Relaxed structures: Cd4SSe3

In Cd4SSe3, one Se atom in 12 (site 2 of 3) was replaced by Te or Bi. All runs used one cell of 32 atoms, in which the atoms and the lattice relaxed.

Te substituting for Se (site 2 of 3) in Cd4SSe3 (P3m1), 1 in 12, relaxed in r2SCAN (VASP):
{"group": "P3m1", "cell": {"a": 8.633, "c": 14.08}, "sites": [["Cd", "1a", 0, 0, 0.2569], ["Cd", "1a", 0, 0, 0.7351], ["Cd", "1b", "1/3", "2/3", 0.0018], ["Cd", "1b", "1/3", "2/3", 0.4949], ["Cd", "3d", 0.0026, 0.5013, 0.259], ["Cd", "3d", 0.3343, 0.1672, 0.4902], ["Cd", "3d", 0.345, 0.1725, 0.0069], ["Cd", "3d", 0.5005, 0.001, 0.7477], ["S", "1a", 0, 0, 0.4391], ["S", "3d", 0.002, 0.501, 0.4401], ["Se", "1b", "1/3", "2/3", 0.1914], ["Se", "1b", "1/3", "2/3", 0.6845], ["Se", "3d", 0.0001, 0.5001, 0.9373], ["Se", "3d", 0.3354, 0.1677, 0.1955], ["Se", "3d", 0.3373, 0.1687, 0.6795], ["Te", "1a", 0, 0, 0.9346]]}

Te substituting for Se (site 2 of 3) in Cd4SSe3 (P3m1), 1 in 12, relaxed in PBEsol (VASP):
{"group": "P3m1", "cell": {"a": 8.56, "c": 13.972}, "sites": [["Cd", "1a", 0, 0, 0.2572], ["Cd", "1a", 0, 0, 0.7353], ["Cd", "1b", "1/3", "2/3", 0.0021], ["Cd", "1b", "1/3", "2/3", 0.4947], ["Cd", "3d", 0.0025, 0.5013, 0.2593], ["Cd", "3d", 0.3343, 0.1672, 0.49], ["Cd", "3d", 0.3448, 0.1724, 0.007], ["Cd", "3d", 0.5005, 0.001, 0.7477], ["S", "1a", 0, 0, 0.4391], ["S", "3d", 0.0019, 0.501, 0.4402], ["Se", "1b", "1/3", "2/3", 0.1915], ["Se", "1b", "1/3", "2/3", 0.6843], ["Se", "3d", 0.0003, 0.5001, 0.9372], ["Se", "3d", 0.3354, 0.1677, 0.1954], ["Se", "3d", 0.3373, 0.1687, 0.6793], ["Te", "1a", 0, 0, 0.9344]]}

Bi substituting for Se (site 2 of 3) in Cd4SSe3 (P3m1), 1 in 12, spin-polarized, relaxed in r2SCAN (VASP):
{"group": "P3m1", "cell": {"a": 8.601, "c": 14.229}, "sites": [["Bi", "1a", 0, 0, 0.9268], ["Cd", "1a", 0, 0, 0.2582], ["Cd", "1a", 0, 0, 0.729], ["Cd", "1b", "1/3", "2/3", 0.4985], ["Cd", "1b", "1/3", "2/3", 0.9996], ["Cd", "3d", 0.0063, 0.5031, 0.2609], ["Cd", "3d", 0.3356, 0.1678, 0.4891], ["Cd", "3d", 0.3431, 0.1715, 0.0122], ["Cd", "3d", 0.5015, 0.0031, 0.748], ["S", "1a", 0, 0, 0.4386], ["S", "3d", 0.0043, 0.5021, 0.4395], ["Se", "1b", "1/3", "2/3", 0.1882], ["Se", "1b", "1/3", "2/3", 0.6862], ["Se", "3d", 0.337, 0.1685, 0.1981], ["Se", "3d", 0.3403, 0.1701, 0.676], ["Se", "3d", 0.5011, 0.0023, 0.9369]]}

Bi substituting for Se (site 2 of 3) in Cd4SSe3 (P3m1), 1 in 12, spin-polarized, relaxed in PBEsol (VASP):
{"group": "P3m1", "cell": {"a": 8.522, "c": 14.145}, "sites": [["Bi", "1a", 0, 0, 0.9268], ["Cd", "1a", 0, 0, 0.2584], ["Cd", "1a", 0, 0, 0.729], ["Cd", "1b", "1/3", "2/3", 0.0002], ["Cd", "1b", "1/3", "2/3", 0.4983], ["Cd", "3d", 0.0065, 0.5033, 0.2615], ["Cd", "3d", 0.3354, 0.1677, 0.4888], ["Cd", "3d", 0.3444, 0.1722, 0.0129], ["Cd", "3d", 0.5015, 0.0029, 0.7478], ["S", "1a", 0, 0, 0.4383], ["S", "3d", 0.0042, 0.5021, 0.4396], ["Se", "1b", "1/3", "2/3", 0.1881], ["Se", "1b", "1/3", "2/3", 0.6858], ["Se", "3d", 0.3372, 0.1686, 0.1979], ["Se", "3d", 0.3401, 0.1701, 0.6758], ["Se", "3d", 0.501, 0.0021, 0.9364]]}
